Relaxed structures: In3GaSe3S

In In3GaSe3S, one In atom in 12 (site 2 of 3) was replaced by Si, Ge or Hg. All runs used one cell of 32 atoms, in which the atoms and the lattice relaxed.

Si substituting for In (site 2 of 3) in In3GaSe3S (P3m1), 1 in 12, relaxed in PBE+D3(BJ) (GPAW):
{"group": "P3m1", "cell": {"a": 7.825, "c": 16.149}, "sites": [["Ga", "1b", "1/3", "2/3", 0.4194], ["Ga", "3d", 0.335, 0.1675, 0.4193], ["In", "1a", 0, 0, 0.0702], ["In", "1b", "1/3", "2/3", 0.5816], ["In", "3d", 0.3364, 0.1682, 0.582], ["In", "3d", 0.5037, 0.0074, 0.0864], ["In", "3d", 0.5068, 0.0135, 0.9152], ["S", "1a", 0, 0, 0.6516], ["S", "3d", 0.002, 0.501, 0.6555], ["Se", "1a", 0, 0, 0.3516], ["Se", "1c", "2/3", "1/3", 0.1749], ["Se", "1c", "2/3", "1/3", 0.8228], ["Se", "3d", 0.0005, 0.5002, 0.3496], ["Se", "3d", 0.1549, 0.3098, 0.8375], ["Se", "3d", 0.1617, 0.3234, 0.1623], ["Si", "1a", 0, 0, 0.9044]]}

Ge substituting for In (site 2 of 3) in In3GaSe3S (P3m1), 1 in 12, spin-polarized, relaxed in PBE+D3(BJ) (GPAW):
{"group": "P3m1", "cell": {"a": 7.838, "c": 16.2}, "sites": [["Ga", "1b", "1/3", "2/3", 0.4194], ["Ga", "3d", 0.3339, 0.1669, 0.4195], ["Ge", "1a", 0, 0, 0.9045], ["In", "1a", 0, 0, 0.0783], ["In", "1b", "1/3", "2/3", 0.5813], ["In", "3d", 0.3342, 0.1671, 0.5816], ["In", "3d", 0.5004, 0.0008, 0.0859], ["In", "3d", 0.5027, 0.0054, 0.9149], ["S", "1a", 0, 0, 0.6527], ["S", "3d", 0.0005, 0.5003, 0.6536], ["Se", "1a", 0, 0, 0.3512], ["Se", "1c", "2/3", "1/3", 0.1692], ["Se", "1c", "2/3", "1/3", 0.8284], ["Se", "3d", 0.0001, 0.5001, 0.3504], ["Se", "3d", 0.1644, 0.3288, 0.8325], ["Se", "3d", 0.165, 0.33, 0.1665]]}

Hg substituting for In (site 2 of 3) in In3GaSe3S (P3m1), 1 in 12, spin-polarized, relaxed in PBE+D3(BJ) (GPAW):
{"group": "P3m1", "cell": {"a": 7.877, "c": 15.943}, "sites": [["Ga", "1b", "1/3", "2/3", 0.4186], ["Ga", "3d", 0.334, 0.167, 0.4187], ["Hg", "1a", 0, 0, 0.9242], ["In", "1a", 0, 0, 0.0911], ["In", "1b", "1/3", "2/3", 0.5836], ["In", "3d", 0.0032, 0.5016, 0.0823], ["In", "3d", 0.0086, 0.5043, 0.9075], ["In", "3d", 0.3339, 0.1669, 0.5834], ["S", "1a", 0, 0, 0.6537], ["S", "3d", 0.0001, 0.5001, 0.6544], ["Se", "1a", 0, 0, 0.3499], ["Se", "1c", "2/3", "1/3", 0.1646], ["Se", "1c", "2/3", "1/3", 0.8319], ["Se", "3d", 0.1638, 0.3276, 0.8282], ["Se", "3d", 0.1694, 0.3387, 0.1705], ["Se", "3d", 0.5, 0.0001, 0.3492]]}
